Monoclinic Sc3AsSe from first principles

The starting structure is a calculated one from the Alexandria database (agm003727341).

r2SCAN: meta-GGA DFT (our DFT code), gave the structure
HSE06: hybrid DFT (our DFT code), at the r2SCAN geometry
PBEsol: plane-wave DFT (Quantum ESPRESSO), relaxed for itself
PET-MAD-S 1.6: machine-learned potential, relaxed for itself

Computing times, on virtual CPUs of a shared AMD EPYC server
Method | k-points | One run
r2SCAN (our DFT code) | 4×8×4 | 74 s on 1 CPU
r2SCAN (VASP) | 4×8×4 | not given
PBEsol (Quantum ESPRESSO) | 4×8×4 | not given
r2SCAN+rVV10 (VASP) | 4×8×4 | not given
HSE06 (our DFT code) | 4×8×4 | 64 s on 6 CPUs
HISS (our DFT code) | 4×8×4 | 78 s on 6 CPUs
PET-MAD-S 1.6 | n/a | under 1 s on 1 CPU
One run is the wall time to compute the 10-atom cell from scratch, at fixed geometry with those k-points, plus any analysis of its bands, orbitals and charges, which differs between methods.

HSE06 tends to make a metal's bands too wide and its moments too large, so a GGA is often nearer to measurement. The density of states is a broadened average over interpolated bands, and can be 20% or more from the value at the Fermi level itself.

Monoclinic, P21/m (No. 11), with a = 7.590 Å, b = 3.741 Å, c = 7.705 Å, β = 94.9°
Sc 2e (0.111, 3/4, 0.372), 2e (0.381, 1/4, 0.658), 2e (0.158, 1/4, 0.010)
As 2e (0.863, 1/4, 0.258)
Se 2e (0.360, 1/4, 0.311)

Formation energy (eV/atom): r2SCAN gives −1.364, PBEsol gives −1.251, PET-MAD-S 1.6 gives −1.336
Volume per atom (Å³): r2SCAN gives 21.80, PBEsol gives 21.03, PET-MAD-S 1.6 gives 21.79
Bulk modulus (GPa): PET-MAD-S 1.6 gives 72
Density of states within 0.4 eV of E_F (states/eV per atom): r2SCAN gives 0.66, HSE06 gives 0.46, PBEsol gives 0.76

It has no band gap in r2SCAN, and the states at the Fermi level are mainly Sc d. It has none in HSE06 or HISS either.

At 0 K, PET-MAD-S 1.6 finds no imaginary vibration in a supercell of 20 atoms.